Crystal record: V4AuC2P (P-6m2)

V4AuC2P was built from Ta4AuC2P (P-6m2) by replacing Ta by V.

Structure relaxed by r2SCAN in a DFT program. Relaxed separately: the hybrid HSE06.

Computing times, on virtual CPUs of a shared AMD EPYC server
Method | k-points | One run
r2SCAN | 15×15×3 | 51 s on 1 CPU
r2SCAN+SOC | 15×15×3 | 2.2 min on 1 CPU
HSE06 | 12×12×3 | 37 s on 6 CPUs
PBEsol+DMFT (w2dynamics) | 20×20×4 | not given
One run is the wall time to compute the 8-atom cell from scratch, at fixed geometry with those k-points, plus any analysis of its bands, orbitals and charges, which differs between methods. DMFT's k-points and times are for primitive cells, which can have fewer atoms, and one run covers its bands and all the iterations of its loop.

The formation energy's elemental references include diamond-cubic C and orthorhombic P. The resistivity is only the part that phonons cause in a perfect, ordered crystal, by the Boltzmann equation with harmonic phonons and no thermal expansion. In tests, half of 74 compounds measured 1.1 to 2 times r2SCAN's value, or 1.2 to 2.1 times PBEsol's, in part from their defects. A quarter measured more, carbides often several times as much, and a few about a third less than was computed. Spin-orbit coupling is left out, and can matter with Au: in tests with Ta, W, Re, Ir and Pt, leaving it out put the resistivity 4 to 36% low. With a mean free path under about 3 nm a real metal's resistivity begins to saturate. That is left out, and may be why PBEsol puts titanium's and vanadium's about 25% high. Vanadium's is 60% high in r2SCAN, which makes its coupling too strong. The mean over directions is the inverse of the mean conductivity, and is near a polycrystal's value. HSE06 tends to make a metal's bands too wide and its moments too large, so a GGA is often nearer to measurement.

The crystal is hexagonal (P-6m2). Its primitive cell in extended XYZ format, in Å:
8
Lattice="3.0076 0 0 -1.5038 2.6046 0 0 0 11.9803" pbc="T T T"
C 1.504 0.868 3.211
C 1.504 0.868 8.769
P 0 1.736 5.99
V 0 0 4.351
V 0 0 7.629
V 0 1.736 2.219
V 0 1.736 9.762
Au 0 0 0

Property | Method and value
Formation energy (eV/atom) | r2SCAN gives −0.638, HSE06 gives −0.659
Volume per atom (Å³) | r2SCAN gives 11.73, HSE06 gives 11.50
Resistivity from phonons at 300 K (mean over directions), in μΩ cm | r2SCAN gives 47.3

It has no band gap in r2SCAN, and the states at the Fermi level are mainly V d. It has none in HSE06 either. Dynamical mean-field theory (PBEsol+DMFT in w2dynamics; U = 4.9 eV and J = 0.64 eV on V d; a static U of 2 eV on P p) describes the paramagnet at 600 K. Such results depend on U and J, and some true Mott insulators stay metals. The paramagnet is a Fermi liquid. It has a mass enhancement of 1.2 and no large unscreened d moment.

At 0 K, r2SCAN finds no imaginary vibration in a supercell of 400 atoms.